Hexagonal CdZnCr3O8 from first principles

The starting structure is that of Zn2Mn3O8 (P63mc), with Mn replaced by Cr, and the Zn on one of its sites replaced by Cd.

Method
VASP relaxed the atoms and the lattice in PBE+U, with PBE PAW potentials (O, Cr_pv, Zn, Cd), a 520 eV cutoff, Gaussian smearing of 0.05 eV, U = 3.7 eV on Cr d and 5×5×2 k-points along the computed cell's own vectors. r2SCAN was run once at that geometry, with no U, from the same starting spins. Its potential for Cr has the 3p shell in the core. The spins are collinear and spin–orbit coupling is left out, so no moment has an orbital part. An atom's moment is the part within a sphere round it, so the atoms' moments needn't add up to the cell's. In a test, such moments on V to Ni lay typically 0.2 to 0.4 μB from measured ordered moments. In a test, a search of spin orders like the one below ended with antiparallel spins for three in four known antiferromagnets, and with parallel ones for seven in eight ferromagnets.

Computing times, on virtual CPUs of a shared Intel Xeon server
Method | k-points | Work | Runs | Total CPU time
PBE+U (VASP) | 5×5×2 | 1 cell of 26 atoms, relaxed | 4 | 2.5 h
r2SCAN (VASP) | 5×5×2 | 1 cell of 26 atoms, fixed geometry | 1 | 75 min
A total includes any relaxation, mostly from another method's geometry, and further runs for band edges, spin states, other properties or references, whose cells and meshes can differ.

The PBE+U formation energy is against the pure elements, each relaxed by the same method but with no U on Cr. It includes the fitted corrections of Wang et al. (2021) that the Materials Project uses: −0.687 eV for each O and −1.999 eV for each Cr. In a test on known compounds, such values lay typically 0.05 eV per atom from measured enthalpies, and over 0.18 in one case of ten. It doesn't show whether the crystal is stable against other compounds.

Structure
The crystal is hexagonal, P63mc (No. 186), with a = 5.963 Å, c = 9.861 Å. These and the sites are of the conventional cell, and the computed one has 26 atoms.

Element | Site | Position | Spin moment in PBE+U (μB) | Spin moment in r2SCAN (μB)
O | 6c | 0.3241, 0.1621, 0.1506 | −0.18 | −0.20
O | 6c | 0.0554, 0.5277, 0.3567 | −0.10 | −0.10
O | 2a | 0, 0, 0.3455 | −0.02 | 0.02
O | 2b | 1/3, 2/3, 0.1427 | −0.02 | 0.01
Cr | 6c | 0.1634, 0.3268, 0.2430 | 2.30 | 2.26
Zn | 2b | 2/3, 1/3, 0.0281 | 0.00 | 0.01
Cd | 2b | 2/3, 1/3, 0.4266 | 0.00 | 0.00

Results
Net spin moment of the 26-atom cell: PBE+U gives 12.00 μB, r2SCAN gives 12.00 μB
Formation energy: PBE+U gives −1.855 eV/atom
Volume: PBE+U gives 11.68 Å³ per atom

In PBE+U the state given has parallel spins, and a gap at the computed k-points. Its spins started with sizes of 4 μB on Cr. The crystal was first relaxed from a start with parallel spins, and two other patterns of signs were then tried at that geometry. The first state is the one given. The nearest other had antiparallel spins that cancel, and lay 2 meV per atom of Cr above it. So small a difference leaves the true order open. The relaxation kept the symmetry of the atoms and their starting spins. Any distortions of under 0.02 Å were then averaged out.